Relaxed structures: SnO2

In SnO2, one Sn atom in 8 was replaced by Mn, Ag or Cd. All runs used one cell of 24 atoms, in which the atoms and the lattice relaxed.

Mn substituting for Sn in SnO2 (P42/mnm), 1 in 8, spin-polarized, relaxed in r2SCAN:
{"group": "Immm", "cell": {"a": 6.665, "b": 6.679, "c": 12.652}, "sites": [["Mn", "2a", 0, 0, 0], ["O", "4e", 0.205, 0.5, 0.5], ["O", "4f", 0.1964, 0.5, 0], ["O", "8l", 0, 0.1873, 0.1157], ["O", "8l", 0, 0.1944, 0.3733], ["O", "8m", 0.1935, 0.5, 0.2491], ["Sn", "2c", 0, 0, 0.5], ["Sn", "4i", 0, 0, 0.2458], ["Sn", "4j", 0, 0.5, 0.1231], ["Sn", "4j", 0, 0.5, 0.3763]]}

Mn substituting for Sn in SnO2 (P42/mnm), 1 in 8, spin-polarized, relaxed in PBEsol:
{"group": "Immm", "cell": {"a": 6.675, "b": 6.686, "c": 12.687}, "sites": [["Mn", "2a", 0, 0, 0], ["O", "4e", 0.2057, 0.5, 0.5], ["O", "4f", 0.1962, 0.5, 0], ["O", "8l", 0, 0.1862, 0.1147], ["O", "8l", 0, 0.194, 0.3732], ["O", "8m", 0.1931, 0.5, 0.2492], ["Sn", "2c", 0, 0, 0.5], ["Sn", "4i", 0, 0, 0.2455], ["Sn", "4j", 0, 0.5, 0.1231], ["Sn", "4j", 0, 0.5, 0.3766]]}

Mn substituting for Sn in SnO2 (P42/mnm), 1 in 8, spin-polarized, relaxed in r2SCAN+rVV10:
{"group": "Immm", "cell": {"a": 6.644, "b": 6.657, "c": 12.642}, "sites": [["Mn", "2a", 0, 0, 0], ["O", "4e", 0.2053, 0.5, 0.5], ["O", "4f", 0.1965, 0.5, 0], ["O", "8l", 0, 0.1874, 0.1156], ["O", "8l", 0, 0.1945, 0.3733], ["O", "8m", 0.1936, 0.5, 0.2491], ["Sn", "2c", 0, 0, 0.5], ["Sn", "4i", 0, 0, 0.2457], ["Sn", "4j", 0, 0.5, 0.1232], ["Sn", "4j", 0, 0.5, 0.3764]]}

Ag substituting for Sn in SnO2 (P42/mnm), 1 in 8, spin-polarized, relaxed in r2SCAN:
{"group": "Immm", "cell": {"a": 6.741, "b": 6.786, "c": 12.743}, "sites": [["Ag", "2a", 0, 0, 0], ["O", "4g", 0, 0.3147, 0], ["O", "4h", 0, 0.3054, 0.5], ["O", "8l", 0, 0.3069, 0.2514], ["O", "8m", 0.1916, 0, 0.124], ["O", "8m", 0.1931, 0, 0.374], ["Sn", "2c", 0, 0, 0.5], ["Sn", "4i", 0, 0, 0.2499], ["Sn", "4j", 0, 0.5, 0.1256], ["Sn", "4j", 0, 0.5, 0.3765]]}

Ag substituting for Sn in SnO2 (P42/mnm), 1 in 8, spin-polarized, relaxed in PBEsol:
{"group": "Immm", "cell": {"a": 6.748, "b": 6.789, "c": 12.787}, "sites": [["Ag", "2a", 0, 0, 0], ["O", "4g", 0, 0.3135, 0], ["O", "4h", 0, 0.3056, 0.5], ["O", "8l", 0, 0.3073, 0.2513], ["O", "8m", 0.1911, 0, 0.1237], ["O", "8m", 0.1928, 0, 0.374], ["Sn", "2c", 0, 0, 0.5], ["Sn", "4i", 0, 0, 0.2497], ["Sn", "4j", 0, 0.5, 0.1254], ["Sn", "4j", 0, 0.5, 0.3765]]}

Ag substituting for Sn in SnO2 (P42/mnm), 1 in 8, spin-polarized, relaxed in r2SCAN+rVV10:
{"group": "Immm", "cell": {"a": 6.717, "b": 6.758, "c": 12.737}, "sites": [["Ag", "2a", 0, 0, 0], ["O", "4g", 0, 0.3142, 0], ["O", "4h", 0, 0.3052, 0.5], ["O", "8l", 0, 0.3067, 0.2514], ["O", "8m", 0.1919, 0, 0.1241], ["O", "8m", 0.1933, 0, 0.374], ["Sn", "2c", 0, 0, 0.5], ["Sn", "4i", 0, 0, 0.2499], ["Sn", "4j", 0, 0.5, 0.1256], ["Sn", "4j", 0, 0.5, 0.3765]]}

Cd substituting for Sn in SnO2 (P42/mnm), 1 in 8, spin-polarized, relaxed in r2SCAN:
{"group": "Immm", "cell": {"a": 6.757, "b": 6.777, "c": 12.891}, "sites": [["Cd", "2a", 0, 0, 0], ["O", "4g", 0, 0.3169, 0], ["O", "4h", 0, 0.3065, 0.5], ["O", "8l", 0, 0.3062, 0.2503], ["O", "8m", 0.1932, 0, 0.3753], ["O", "8m", 0.1984, 0, 0.132], ["Sn", "2c", 0, 0, 0.5], ["Sn", "4i", 0, 0, 0.2515], ["Sn", "4j", 0, 0.5, 0.1263], ["Sn", "4j", 0, 0.5, 0.3755]]}

Cd substituting for Sn in SnO2 (P42/mnm), 1 in 8, spin-polarized, relaxed in PBEsol:
{"group": "Immm", "cell": {"a": 6.759, "b": 6.774, "c": 12.951}, "sites": [["Cd", "2a", 0, 0, 0], ["O", "4g", 0, 0.3153, 0], ["O", "4h", 0, 0.3067, 0.5], ["O", "8l", 0, 0.3065, 0.25], ["O", "8m", 0.1929, 0, 0.3754], ["O", "8m", 0.1981, 0, 0.1318], ["Sn", "2c", 0, 0, 0.5], ["Sn", "4i", 0, 0, 0.2512], ["Sn", "4j", 0, 0.5, 0.1261], ["Sn", "4j", 0, 0.5, 0.3754]]}

Cd substituting for Sn in SnO2 (P42/mnm), 1 in 8, spin-polarized, relaxed in r2SCAN+rVV10:
{"group": "Immm", "cell": {"a": 6.733, "b": 6.749, "c": 12.881}, "sites": [["Cd", "2a", 0, 0, 0], ["O", "4g", 0, 0.3163, 0], ["O", "4h", 0, 0.3063, 0.5], ["O", "8l", 0, 0.3061, 0.2504], ["O", "8m", 0.1934, 0, 0.3753], ["O", "8m", 0.1981, 0, 0.1317], ["Sn", "2c", 0, 0, 0.5], ["Sn", "4i", 0, 0, 0.2515], ["Sn", "4j", 0, 0.5, 0.1264], ["Sn", "4j", 0, 0.5, 0.3755]]}
